Relaxed structures: Sc4TiN5

One point defect at a time was put into Sc4TiN5: Sc vacancy (site 1 of 2); Sc vacancy (site 2 of 2); Ti vacancy. The perfect cell has 50 atoms. Its lattice was held, and the atoms relaxed.

Sc4TiN5 (I4/mmm), relaxed in PBEsol:
{"group": "I4/mmm", "cell": {"a": 3.12, "c": 22.001}, "sites": [["N", "2b", 0, 0, 0.5], ["N", "4e", 0, 0, 0.0952], ["N", "4e", 0, 0, 0.3009], ["Sc", "4e", 0, 0, 0.1995], ["Sc", "4e", 0, 0, 0.4019], ["Ti", "2a", 0, 0, 0]]}

A neutral Sc vacancy (site 1 of 2) in Sc4TiN5 (I4/mmm), 50-atom cell, relaxed in r2SCAN:
{"group": "I4", "cell": {"a": 7.027, "c": 22.165}, "sites": [["N", "2a", 0, 0, 0.1086], ["N", "2a", 0, 0, 0.3016], ["N", "2a", 0, 0, 0.4986], ["N", "2a", 0, 0, 0.7036], ["N", "2a", 0, 0, 0.8866], ["N", "8c", 0.0992, 0.303, 0.8003], ["N", "8c", 0.1005, 0.3014, 0.2075], ["N", "8c", 0.1022, 0.3002, 0.394], ["N", "8c", 0.1032, 0.3004, 0.6012], ["N", "8c", 0.1052, 0.3175, 0.9981], ["Sc", "2a", 0, 0, 0.2026], ["Sc", "2a", 0, 0, 0.3997], ["Sc", "2a", 0, 0, 0.5985], ["Sc", "8c", 0.0971, 0.2933, 0.0962], ["Sc", "8c", 0.0983, 0.2956, 0.9014], ["Sc", "8c", 0.0999, 0.3001, 0.7009], ["Sc", "8c", 0.1082, 0.3028, 0.4994], ["Ti", "2a", 0, 0, 0.801], ["Ti", "8c", 0.0978, 0.3028, 0.3008]]}

A neutral Sc vacancy (site 1 of 2) in Sc4TiN5 (I4/mmm), 50-atom cell, relaxed in PBEsol:
{"group": "I4", "cell": {"a": 6.977, "c": 22.001}, "sites": [["N", "2a", 0, 0, 0.1035], ["N", "2a", 0, 0, 0.2871], ["N", "2a", 0, 0, 0.5083], ["N", "2a", 0, 0, 0.7015], ["N", "2a", 0, 0, 0.8986], ["N", "8c", 0.0995, 0.3024, 0.2002], ["N", "8c", 0.1005, 0.3014, 0.6071], ["N", "8c", 0.102, 0.3002, 0.7942], ["N", "8c", 0.1029, 0.3003, 0.0011], ["N", "8c", 0.1049, 0.3168, 0.3982], ["Sc", "2a", 0, 0, 0.6025], ["Sc", "2a", 0, 0, 0.7997], ["Sc", "2a", 0, 0, 0.9988], ["Sc", "8c", 0.0974, 0.2937, 0.4967], ["Sc", "8c", 0.0984, 0.2956, 0.3013], ["Sc", "8c", 0.0998, 0.3003, 0.1008], ["Sc", "8c", 0.1079, 0.3026, 0.8994], ["Ti", "2a", 0, 0, 0.2007], ["Ti", "8c", 0.0985, 0.3023, 0.7008]]}

A neutral Sc vacancy (site 2 of 2) in Sc4TiN5 (I4/mmm), 50-atom cell, relaxed in r2SCAN:
{"group": "I4", "cell": {"a": 7.027, "c": 22.165}, "sites": [["N", "2a", 0, 0, 0.0945], ["N", "2a", 0, 0, 0.3015], ["N", "2a", 0, 0, 0.5005], ["N", "2a", 0, 0, 0.7067], ["N", "2a", 0, 0, 0.8925], ["N", "8c", 0.0991, 0.3, 0.3958], ["N", "8c", 0.1002, 0.3013, 0.999], ["N", "8c", 0.1031, 0.3002, 0.6021], ["N", "8c", 0.1033, 0.3149, 0.208], ["N", "8c", 0.1102, 0.298, 0.7995], ["Sc", "2a", 0, 0, 0.3997], ["Sc", "2a", 0, 0, 0.6013], ["Sc", "2a", 0, 0, 0.9992], ["Sc", "8c", 0.097, 0.2936, 0.1023], ["Sc", "8c", 0.1002, 0.3013, 0.5], ["Sc", "8c", 0.1009, 0.302, 0.897], ["Sc", "8c", 0.109, 0.3022, 0.7022], ["Ti", "2a", 0, 0, 0.7988], ["Ti", "8c", 0.0949, 0.287, 0.2951]]}

A neutral Sc vacancy (site 2 of 2) in Sc4TiN5 (I4/mmm), 50-atom cell, relaxed in PBEsol:
{"group": "I4", "cell": {"a": 6.977, "c": 22.001}, "sites": [["N", "2a", 0, 0, 0.1064], ["N", "2a", 0, 0, 0.2929], ["N", "2a", 0, 0, 0.4947], ["N", "2a", 0, 0, 0.7012], ["N", "2a", 0, 0, 0.9003], ["N", "8c", 0.0992, 0.2999, 0.7957], ["N", "8c", 0.1002, 0.3012, 0.3989], ["N", "8c", 0.1028, 0.3002, 0.0019], ["N", "8c", 0.1032, 0.3142, 0.6077], ["N", "8c", 0.1086, 0.2986, 0.1995], ["Sc", "2a", 0, 0, 0.0014], ["Sc", "2a", 0, 0, 0.3991], ["Sc", "2a", 0, 0, 0.7995], ["Sc", "8c", 0.0972, 0.294, 0.5022], ["Sc", "8c", 0.1001, 0.3011, 0.9], ["Sc", "8c", 0.1008, 0.3017, 0.2973], ["Sc", "8c", 0.1089, 0.3022, 0.1021], ["Ti", "2a", 0, 0, 0.1988], ["Ti", "8c", 0.0956, 0.2892, 0.6957]]}

A neutral Ti vacancy in Sc4TiN5 (I4/mmm), 50-atom cell, relaxed in r2SCAN:
{"group": "I4/m", "cell": {"a": 7.027, "c": 22.165}, "sites": [["N", "2b", 0, 0, 0.5], ["N", "4e", 0, 0, 0.1045], ["N", "4e", 0, 0, 0.3025], ["N", "8h", 0.0994, 0.3308, 0], ["N", "16i", 0.1006, 0.3021, 0.1994], ["N", "16i", 0.1031, 0.3, 0.4057], ["Sc", "4e", 0, 0, 0.2001], ["Sc", "4e", 0, 0, 0.403], ["Sc", "16i", 0.0973, 0.2918, 0.097], ["Sc", "16i", 0.0995, 0.3005, 0.3008], ["Ti", "8h", 0.0923, 0.3102, 0.5]]}

A neutral Ti vacancy in Sc4TiN5 (I4/mmm), 50-atom cell, relaxed in PBEsol:
{"group": "I4/m", "cell": {"a": 6.977, "c": 22.001}, "sites": [["N", "2b", 0, 0, 0.5], ["N", "4e", 0, 0, 0.1043], ["N", "4e", 0, 0, 0.3025], ["N", "8h", 0.1, 0.3292, 0], ["N", "16i", 0.1006, 0.3021, 0.1995], ["N", "16i", 0.1029, 0.3, 0.4055], ["Sc", "4e", 0, 0, 0.2001], ["Sc", "4e", 0, 0, 0.4029], ["Sc", "16i", 0.0975, 0.2924, 0.0971], ["Sc", "16i", 0.0995, 0.3006, 0.3008], ["Ti", "8h", 0.0945, 0.3093, 0.5]]}
